Relaxed structures: HfPt2S3Se3

In HfPt2S3Se3, one Se atom in 12 (site 2 of 3) was replaced by Sb, Te or Bi. All runs used one cell of 36 atoms, in which the atoms and the lattice relaxed.

HfPt2S3Se3 (P3m1), relaxed in r2SCAN+D3(BJ):
{"group": "P3m1", "cell": {"a": 3.641, "c": 16.453}, "sites": [["Hf", "1a", 0, 0, 0.3347], ["Pt", "1a", 0, 0, 0.6778], ["Pt", "1a", 0, 0, 0.9898], ["S", "1b", "1/3", "2/3", 0.6059], ["S", "1c", "2/3", "1/3", 0.063], ["S", "1c", "2/3", "1/3", 0.7491], ["Se", "1b", "1/3", "2/3", 0.2376], ["Se", "1b", "1/3", "2/3", 0.9098], ["Se", "1c", "2/3", "1/3", 0.4324]]}

Sb substituting for Se (site 2 of 3) in HfPt2S3Se3 (P3m1), 1 in 12, spin-polarized, relaxed in r2SCAN+D3(BJ):
{"group": "P3m1", "cell": {"a": 7.278, "c": 16.319}, "sites": [["Hf", "1c", "2/3", "1/3", 0.3347], ["Hf", "3d", 0.1676, 0.3353, 0.3337], ["Pt", "1c", "2/3", "1/3", 0.679], ["Pt", "1c", "2/3", "1/3", 0.9885], ["Pt", "3d", 0.1666, 0.3333, 0.9886], ["Pt", "3d", 0.1668, 0.3336, 0.6771], ["S", "1a", 0, 0, 0.0626], ["S", "1a", 0, 0, 0.749], ["S", "1b", "1/3", "2/3", 0.6046], ["S", "3d", 0.0001, 0.5, 0.0625], ["S", "3d", 0.0027, 0.5013, 0.7497], ["S", "3d", 0.3341, 0.1671, 0.6045], ["Sb", "1a", 0, 0, 0.4556], ["Se", "1b", "1/3", "2/3", 0.2361], ["Se", "1b", "1/3", "2/3", 0.908], ["Se", "3d", 0.3327, 0.1663, 0.2365], ["Se", "3d", 0.3333, 0.1667, 0.9079], ["Se", "3d", 0.5006, 0.0012, 0.4335]]}

Sb substituting for Se (site 2 of 3) in HfPt2S3Se3 (P3m1), 1 in 12, spin-polarized, relaxed in rVV10:
{"group": "P3m1", "cell": {"a": 7.413, "c": 16.364}, "sites": [["Hf", "1c", "2/3", "1/3", 0.3339], ["Hf", "3d", 0.1676, 0.3352, 0.3322], ["Pt", "1c", "2/3", "1/3", 0.6796], ["Pt", "1c", "2/3", "1/3", 0.9891], ["Pt", "3d", 0.1666, 0.3333, 0.9893], ["Pt", "3d", 0.1668, 0.3337, 0.6779], ["S", "1a", 0, 0, 0.0645], ["S", "1a", 0, 0, 0.7512], ["S", "1b", "1/3", "2/3", 0.604], ["S", "3d", 0, 0.5, 0.0644], ["S", "3d", 0.0027, 0.5013, 0.7518], ["S", "3d", 0.3339, 0.1669, 0.604], ["Sb", "1a", 0, 0, 0.4554], ["Se", "1b", "1/3", "2/3", 0.2335], ["Se", "1b", "1/3", "2/3", 0.9069], ["Se", "3d", 0.3331, 0.1665, 0.2342], ["Se", "3d", 0.3332, 0.1666, 0.9068], ["Se", "3d", 0.5004, 0.0008, 0.4334]]}

Sb substituting for Se (site 2 of 3) in HfPt2S3Se3 (P3m1), 1 in 12, spin-polarized, relaxed in r2SCAN+rVV10:
{"group": "P3m1", "cell": {"a": 7.283, "c": 16.373}, "sites": [["Hf", "1c", "2/3", "1/3", 0.3347], ["Hf", "3d", 0.1676, 0.3352, 0.3337], ["Pt", "1c", "2/3", "1/3", 0.6787], ["Pt", "1c", "2/3", "1/3", 0.9889], ["Pt", "3d", 0.1666, 0.3333, 0.989], ["Pt", "3d", 0.1668, 0.3336, 0.6767], ["S", "1a", 0, 0, 0.0628], ["S", "1a", 0, 0, 0.7486], ["S", "1b", "1/3", "2/3", 0.6043], ["S", "3d", 0.0001, 0.5, 0.0627], ["S", "3d", 0.0027, 0.5014, 0.7493], ["S", "3d", 0.3343, 0.1671, 0.6043], ["Sb", "1a", 0, 0, 0.4553], ["Se", "1b", "1/3", "2/3", 0.2363], ["Se", "1b", "1/3", "2/3", 0.9085], ["Se", "3d", 0.3328, 0.1664, 0.2367], ["Se", "3d", 0.3333, 0.1667, 0.9084], ["Se", "3d", 0.5006, 0.0012, 0.4332]]}

Te substituting for Se (site 2 of 3) in HfPt2S3Se3 (P3m1), 1 in 12, relaxed in r2SCAN+D3(BJ):
{"group": "P3m1", "cell": {"a": 7.297, "c": 16.518}, "sites": [["Hf", "1c", "2/3", "1/3", 0.3314], ["Hf", "3d", 0.1683, 0.3366, 0.3312], ["Pt", "1c", "2/3", "1/3", 0.6816], ["Pt", "1c", "2/3", "1/3", 0.9891], ["Pt", "3d", 0.1667, 0.3333, 0.989], ["Pt", "3d", 0.1668, 0.3336, 0.6798], ["S", "1a", 0, 0, 0.0618], ["S", "1a", 0, 0, 0.7505], ["S", "1b", "1/3", "2/3", 0.608], ["S", "3d", 0.0001, 0.5001, 0.0618], ["S", "3d", 0.002, 0.501, 0.7512], ["S", "3d", 0.3362, 0.1681, 0.609], ["Se", "1b", "1/3", "2/3", 0.2348], ["Se", "1b", "1/3", "2/3", 0.9098], ["Se", "3d", 0.3309, 0.1654, 0.2353], ["Se", "3d", 0.3334, 0.1667, 0.9097], ["Se", "3d", 0.5009, 0.0018, 0.4284], ["Te", "1a", 0, 0, 0.4466]]}

Te substituting for Se (site 2 of 3) in HfPt2S3Se3 (P3m1), 1 in 12, relaxed in rVV10:
{"group": "P3m1", "cell": {"a": 7.43, "c": 16.47}, "sites": [["Hf", "1c", "2/3", "1/3", 0.3314], ["Hf", "3d", 0.1685, 0.3369, 0.3311], ["Pt", "1c", "2/3", "1/3", 0.6815], ["Pt", "1c", "2/3", "1/3", 0.9894], ["Pt", "3d", 0.1667, 0.3333, 0.9894], ["Pt", "3d", 0.1669, 0.3337, 0.6796], ["S", "1a", 0, 0, 0.0638], ["S", "1a", 0, 0, 0.7521], ["S", "1b", "1/3", "2/3", 0.6061], ["S", "3d", 0.0002, 0.5001, 0.0639], ["S", "3d", 0.0022, 0.5011, 0.7528], ["S", "3d", 0.3364, 0.1682, 0.6071], ["Se", "1b", "1/3", "2/3", 0.2333], ["Se", "1b", "1/3", "2/3", 0.9079], ["Se", "3d", 0.3302, 0.1651, 0.2335], ["Se", "3d", 0.3334, 0.1667, 0.9079], ["Se", "3d", 0.5012, 0.0024, 0.43], ["Te", "1a", 0, 0, 0.4485]]}

Te substituting for Se (site 2 of 3) in HfPt2S3Se3 (P3m1), 1 in 12, relaxed in r2SCAN+rVV10:
{"group": "P3m1", "cell": {"a": 7.3, "c": 16.572}, "sites": [["Hf", "1c", "2/3", "1/3", 0.3313], ["Hf", "3d", 0.1683, 0.3366, 0.3313], ["Pt", "1c", "2/3", "1/3", 0.6814], ["Pt", "1c", "2/3", "1/3", 0.9894], ["Pt", "3d", 0.1667, 0.3333, 0.9893], ["Pt", "3d", 0.1668, 0.3336, 0.6795], ["S", "1a", 0, 0, 0.0619], ["S", "1a", 0, 0, 0.7501], ["S", "1b", "1/3", "2/3", 0.6078], ["S", "3d", 0.0001, 0.5001, 0.062], ["S", "3d", 0.0021, 0.501, 0.7508], ["S", "3d", 0.3363, 0.1682, 0.6088], ["Se", "1b", "1/3", "2/3", 0.2351], ["Se", "1b", "1/3", "2/3", 0.9102], ["Se", "3d", 0.3307, 0.1654, 0.2355], ["Se", "3d", 0.3334, 0.1667, 0.9101], ["Se", "3d", 0.501, 0.0019, 0.4282], ["Te", "1a", 0, 0, 0.4464]]}

Bi substituting for Se (site 2 of 3) in HfPt2S3Se3 (P3m1), 1 in 12, spin-polarized, relaxed in r2SCAN+D3(BJ):
{"group": "P3m1", "cell": {"a": 7.263, "c": 16.661}, "sites": [["Bi", "1a", 0, 0, 0.4581], ["Hf", "1c", "2/3", "1/3", 0.3325], ["Hf", "3d", 0.1684, 0.3368, 0.3289], ["Pt", "1c", "2/3", "1/3", 0.6817], ["Pt", "1c", "2/3", "1/3", 0.9892], ["Pt", "3d", 0.1667, 0.3333, 0.9893], ["Pt", "3d", 0.1669, 0.3338, 0.679], ["S", "1a", 0, 0, 0.062], ["S", "1a", 0, 0, 0.7497], ["S", "1b", "1/3", "2/3", 0.6075], ["S", "3d", 0.0035, 0.5017, 0.7507], ["S", "3d", 0.3363, 0.1681, 0.6082], ["S", "3d", 0.5, 0.0001, 0.0618], ["Se", "1b", "1/3", "2/3", 0.2331], ["Se", "1b", "1/3", "2/3", 0.9102], ["Se", "3d", 0.0001, 0.5, 0.429], ["Se", "3d", 0.3332, 0.1666, 0.9099], ["Se", "3d", 0.3341, 0.167, 0.2351]]}

Bi substituting for Se (site 2 of 3) in HfPt2S3Se3 (P3m1), 1 in 12, spin-polarized, relaxed in rVV10:
{"group": "P3m1", "cell": {"a": 7.413, "c": 16.471}, "sites": [["Bi", "1a", 0, 0, 0.4603], ["Hf", "1c", "2/3", "1/3", 0.3324], ["Hf", "3d", 0.1687, 0.3374, 0.3293], ["Pt", "1c", "2/3", "1/3", 0.6816], ["Pt", "1c", "2/3", "1/3", 0.9889], ["Pt", "3d", 0.1666, 0.3332, 0.9891], ["Pt", "3d", 0.167, 0.3339, 0.6794], ["S", "1a", 0, 0, 0.064], ["S", "1a", 0, 0, 0.7522], ["S", "1b", "1/3", "2/3", 0.6057], ["S", "3d", 0.0032, 0.5016, 0.753], ["S", "3d", 0.3346, 0.1673, 0.606], ["S", "3d", 0.5, 0.0001, 0.0637], ["Se", "1b", "1/3", "2/3", 0.231], ["Se", "1b", "1/3", "2/3", 0.9073], ["Se", "3d", 0.3331, 0.1666, 0.9072], ["Se", "3d", 0.3334, 0.1667, 0.2332], ["Se", "3d", 0.5001, 0.0002, 0.4311]]}

Bi substituting for Se (site 2 of 3) in HfPt2S3Se3 (P3m1), 1 in 12, spin-polarized, relaxed in r2SCAN+rVV10:
{"group": "P3m1", "cell": {"a": 7.266, "c": 16.721}, "sites": [["Bi", "1a", 0, 0, 0.4579], ["Hf", "1c", "2/3", "1/3", 0.3325], ["Hf", "3d", 0.1684, 0.3368, 0.3289], ["Pt", "1c", "2/3", "1/3", 0.6813], ["Pt", "1c", "2/3", "1/3", 0.9895], ["Pt", "3d", 0.1667, 0.3333, 0.9896], ["Pt", "3d", 0.1669, 0.3338, 0.6787], ["S", "1a", 0, 0, 0.0622], ["S", "1a", 0, 0, 0.7492], ["S", "1b", "1/3", "2/3", 0.6073], ["S", "3d", 0.0035, 0.5018, 0.7503], ["S", "3d", 0.3363, 0.1682, 0.608], ["S", "3d", 0.5001, 0.0001, 0.062], ["Se", "1b", "1/3", "2/3", 0.2333], ["Se", "1b", "1/3", "2/3", 0.9106], ["Se", "3d", 0.0001, 0.5, 0.4288], ["Se", "3d", 0.3332, 0.1666, 0.9104], ["Se", "3d", 0.3341, 0.167, 0.2354]]}
